Relaxed structures: Rh2Zn

Films of Rh2Zn with (001) faces were cut to different thicknesses. Each has the bulk's composition, and bare surfaces. The in-plane lattice was held at the bulk's, and all atoms relaxed.

The (001) surface of Rh2Zn (I4/mmm), 5.5 Å film, relaxed in r2SCAN (VASP):
3
Lattice="2.7319 0 0 0 2.7319 0 0 0 16.6571" pbc="T T F"
Rh 0 0 6.577
Zn 1.366 1.366 8.329
Rh 0 0 10.08

The (001) surface of Rh2Zn (I4/mmm), 5.5 Å film, relaxed in PBEsol (GPAW):
3
Lattice="2.7186 0 0 0 2.7186 0 0 0 16.6571" pbc="T T F"
Rh 0 0 6.573
Zn 1.359 1.359 8.329
Rh 0 0 10.085

The (001) surface of Rh2Zn (I4/mmm), 10.9 Å film, relaxed in r2SCAN (VASP):
6
Lattice="2.7319 0 0 0 2.7319 0 0 0 22.1222" pbc="T T F"
Rh 0 0 6.56
Zn 1.366 1.366 8.302
Rh 0 0 10.157
Rh 1.366 1.366 11.966
Zn 0 0 13.821
Rh 1.366 1.366 15.562

The (001) surface of Rh2Zn (I4/mmm), 10.9 Å film, relaxed in PBEsol (GPAW):
6
Lattice="2.7186 0 0 0 2.7186 0 0 0 22.1222" pbc="T T F"
Rh 0 0 6.567
Zn 1.359 1.359 8.311
Rh 0 0 10.157
Rh 1.359 1.359 11.966
Zn 0 0 13.812
Rh 1.359 1.359 15.555

The (001) surface of Rh2Zn (I4/mmm), 16.4 Å film, relaxed in r2SCAN (VASP):
9
Lattice="2.7319 0 0 0 2.7319 0 0 0 27.5874" pbc="T T F"
Rh 0 0 6.551
Zn 1.366 1.366 8.293
Rh 0 0 10.141
Rh 1.366 1.366 11.955
Zn 0 0 13.794
Rh 1.366 1.366 15.632
Rh 0 0 17.447
Zn 1.366 1.366 19.295
Rh 0 0 21.037

The (001) surface of Rh2Zn (I4/mmm), 16.4 Å film, relaxed in PBEsol (GPAW):
9
Lattice="2.7186 0 0 0 2.7186 0 0 0 27.5874" pbc="T T F"
Rh 0 0 6.555
Zn 1.359 1.359 8.3
Rh 0 0 10.145
Rh 1.359 1.359 11.957
Zn 0 0 13.794
Rh 1.359 1.359 15.63
Rh 0 0 17.443
Zn 1.359 1.359 19.287
Rh 0 0 21.032

The (001) surface of Rh2Zn (I4/mmm), 21.9 Å film, relaxed in r2SCAN (VASP):
12
Lattice="2.7319 0 0 0 2.7319 0 0 0 33.0526" pbc="T T F"
Rh 0 0 6.542
Zn 1.366 1.366 8.281
Rh 0 0 10.131
Rh 1.366 1.366 11.945
Zn 0 0 13.784
Rh 1.366 1.366 15.618
Rh 0 0 17.435
Zn 1.366 1.366 19.268
Rh 0 0 21.107
Rh 1.366 1.366 22.922
Zn 0 0 24.772
Rh 1.366 1.366 26.511

The (001) surface of Rh2Zn (I4/mmm), 21.9 Å film, relaxed in PBEsol (GPAW):
12
Lattice="2.7186 0 0 0 2.7186 0 0 0 33.0526" pbc="T T F"
Rh 0 0 6.548
Zn 1.359 1.359 8.292
Rh 0 0 10.136
Rh 1.359 1.359 11.948
Zn 0 0 13.784
Rh 1.359 1.359 15.618
Rh 0 0 17.434
Zn 1.359 1.359 19.268
Rh 0 0 21.105
Rh 1.359 1.359 22.916
Zn 0 0 24.76
Rh 1.359 1.359 26.504
